Crystal record: MnRhCoSi (F-43m)

The starting structure is a calculated one from the Open Quantum Materials Database.

Method
PBEsol: plane-wave DFT (VASP), gave the structure
HSE06: hybrid DFT (our DFT code), at the PBEsol geometry

Computing times, on virtual CPUs of a shared AMD EPYC server
Method | k-points | One run
PBEsol (VASP) | 11×11×11 | not given
TM (VASP) | 11×11×11 | not given
r2SCAN (our DFT code) | 11×11×11 | 24 s on 1 CPU
HSE06 (our DFT code) | 9×9×9 | 40 s on 6 CPUs
HSE12 (our DFT code) | 9×9×9 | 54 s on 6 CPUs
PBEsol+DMFT (w2dynamics) | 16×16×16 | not given
One run is the wall time to compute the 4-atom cell from scratch, at fixed geometry with those k-points, plus any analysis of its bands, orbitals and charges, which differs between methods. DMFT's k-points and times are for primitive cells, which can have fewer atoms, and one run covers its bands and all the iterations of its loop.

The formation energy's elemental references include antiferromagnetic fcc Mn. The orbital moments come from the runs for the magnetic anisotropy, which add spin-orbit coupling to each method's collinear density on a finer k-mesh than the one listed (in the first method, 13×13×13), with the spins along a cube axis. The element is Mn. Such a moment is a mean over its atoms, is positive along an atom's spin, and counts only what lies near the atom, in a way that differs between programs. In tests, PBEsol's were about right for Ni, but 25 to 40% below the measured ones for Fe and Co. HSE06 tends to make a metal's bands too wide and its moments too large, so a GGA is often nearer to measurement. Bulk MnRhCoSi was computed with parallel spins. At its relaxed geometry under PBEsol, one antiparallel start ends about 90 meV per magnetic atom higher, and no other order was tried.

Structure
data_MnRhCoSi
_symmetry_space_group_name_H-M 'F-43m'
_symmetry_Int_Tables_number 216
_cell_length_a 5.761
_cell_length_b 5.761
_cell_length_c 5.761
_cell_angle_alpha 90
_cell_angle_beta 90
_cell_angle_gamma 90
loop_
_atom_site_label
_atom_site_fract_x
_atom_site_fract_y
_atom_site_fract_z
Si1 0 0 0.5
Mn1 0 0 0
Co1 0.25 0.25 0.25
Rh1 0.25 0.25 0.75

Properties
Property | Method and value
Formation energy (eV/atom) | PBEsol gives −0.494
Spin moment per atom (μB) | PBEsol gives 1.25, HSE06 gives 1.27
Volume per atom (Å³) | PBEsol gives 11.95
Orbital moment of the most magnetic element (μB) | PBEsol gives 0.020

It has no band gap in PBEsol, and the states at the Fermi level are mainly Co d, Rh d and Mn d. It has none in HSE06 or HSE12 either. Dynamical mean-field theory (PBEsol+DMFT in w2dynamics; U = 7.3 eV and J = 0.88 eV on Co d; U = 6 eV and J = 0.76 eV on Mn d; U = 4.5 eV and J = 0.67 eV on Rh d) describes the paramagnet at 600 K. Such results depend on U and J. The paramagnet is a bad metal, in which d electrons of Mn scatter too strongly to form quasiparticles, so it has no mass enhancement. It has unscreened d moments of up to 3.6 μB.

Stability
At 0 K, PBEsol finds no imaginary vibration at the zone centre.